Computed properties of Ag2PtSn (F-43m)

This crystal was derived from Cu2NiSn (F-43m; itself made from Cu3Sn by substitution) by replacing Cu by Ag, then replacing Ni by Pt.

VASP relaxed the cell in PBEsol, with PBE PAW potentials (Ag, Sn_d, Pt), a 450 eV cutoff, Gaussian smearing of 0.1 eV. A copy was also relaxed with the machine-learned potential MACE-MPA-0.

Computing times, on virtual CPUs of a shared server
Method | k-points | One run
PBEsol (VASP) | 11×11×11 | 28 s on 1 CPU
MACE-MPA-0 | n/a | under 1 s on 1 CPU
One run is the wall time to compute the 4-atom cell from scratch, at fixed geometry with those k-points, plus any analysis of its bands, orbitals and charges, which differs between methods.

A machine-learned potential finds that this structure, once disturbed, distorts and gains at least 6 meV per atom. The Fermi velocity is from interpolated bands, which at times puts it 10 to 20% too low. The density of states is a broadened average over interpolated bands, and can be 20% or more from the value at the Fermi level itself.

data_Ag2PtSn
_symmetry_space_group_name_H-M 'F-43m'
_symmetry_Int_Tables_number 216
_cell_length_a 6.511
_cell_length_b 6.511
_cell_length_c 6.511
_cell_angle_alpha 90
_cell_angle_beta 90
_cell_angle_gamma 90
loop_
_atom_site_label
_atom_site_fract_x
_atom_site_fract_y
_atom_site_fract_z
Pt1 0.25 0.25 0.25
Ag1 0 0 0.5
Ag2 0.25 0.25 0.75
Sn1 0 0 0

Method | Formation energy (eV/atom) | Volume per atom (Å³) | Density of states at E_F (states/eV per atom) | Mean Fermi velocity (10⁵ m/s)
PBEsol | −0.146 | 17.25 | 0.35 | 9.6
MACE-MPA-0 | −0.136 | 18.28 | n/a | n/a

It has no band gap in PBEsol.

At 0 K, MACE-MPA-0 finds almost no stiffness against one strain.